Computed properties of Ba5SrGaBiO2 (Pmm2)

This crystal was derived from Ba6GaBiO2 (P4/mmm; itself made from Ca3PbO by substitution) by replacing 16.7% of the Ba by Sr in an ordered pattern.

How was it computed?
Structure relaxed by r2SCAN in a DFT program. Relaxed separately: PBE and the machine-learned potential SevenNet-l3i5.

Computing times, on virtual CPUs of a shared Intel Xeon (Granite Rapids) server
Method | k-points | One run
r2SCAN | 6×6×3 | 2 min on 1 CPU
PBE | 6×6×3 | 70 s on 1 CPU
r2SCAN+rVV10 | 6×6×3 | 1.7 min on 2 CPUs
SevenNet-l3i5 | n/a | under 1 s on 1 CPU
One run is the wall time to compute the 10-atom cell from scratch, at fixed geometry with those k-points, plus any analysis of its bands, orbitals and charges, which differs between methods.

A machine-learned potential finds that this structure, once disturbed, distorts and gains at least 10 meV per atom. The density of states is a broadened average over interpolated bands, and can be 20% or more from the value at the Fermi level itself.

Where are the atoms?
The crystal is orthorhombic (Pmm2). Its primitive cell in extended XYZ format, in Å:
10
Lattice="5.3285 0 0 0 5.4315 0 0 0 10.8814" pbc="T T T"
O 2.664 2.716 2.754
O 2.664 2.716 8.12
Ga 0 0 0.02
Sr 0 2.716 2.645
Ba 2.664 2.716 0.041
Ba 2.664 0 2.531
Ba 0 2.716 8.425
Ba 2.664 2.716 5.424
Ba 2.664 0 8.214
Bi 0 0 5.352

What does the calculation predict?
Property | Method and value
Formation energy (eV/atom) | r2SCAN gives −1.534, PBE gives −1.349, SevenNet-l3i5 gives −1.382
Volume per atom (Å³) | r2SCAN gives 31.49, PBE gives 31.97, SevenNet-l3i5 gives 33.27
Bulk modulus (GPa) | SevenNet-l3i5 gives 30
Density of states within 0.4 eV of E_F (states/eV per atom) | r2SCAN gives 0.32, PBE gives 0.42

It has no band gap in r2SCAN.

What is known of its stability?
At 0 K, SevenNet-l3i5 finds it unstable, with imaginary vibration in a supercell of 40 atoms (down to 32i cm⁻¹).